Relaxed structures: W4Se5Te3

In W4Se5Te3, every W atom was replaced by Mo or Sn. Each began in the structure of W4Se5Te3, and the atoms and the lattice relaxed within its symmetry.

Sn4Se5Te3 (Pm), held on the lattice of W4Se5Te3, relaxed in rev-vdW-DF2 (VASP):
{"group": "Pm", "cell": {"a": 5.86, "b": 3.39, "c": 13.628, "beta": 90.85}, "sites": [["Se", "1a", 0.7039, 0, 0.9523], ["Se", "1a", 0.793, 0, 0.6411], ["Se", "1b", 0.1065, 0.5, 0.8609], ["Se", "1b", 0.8106, 0.5, 0.3722], ["Se", "1b", 0.9317, 0.5, 0.1176], ["Sn", "1a", 0.2488, 0, 0.7247], ["Sn", "1a", 0.6424, 0, 0.2127], ["Sn", "1b", 0.2108, 0.5, 0.2782], ["Sn", "1b", 0.6631, 0.5, 0.7972], ["Te", "1a", 0.324, 0, 0.0393], ["Te", "1a", 0.4533, 0, 0.4602], ["Te", "1b", 0.1119, 0.5, 0.5437]]}
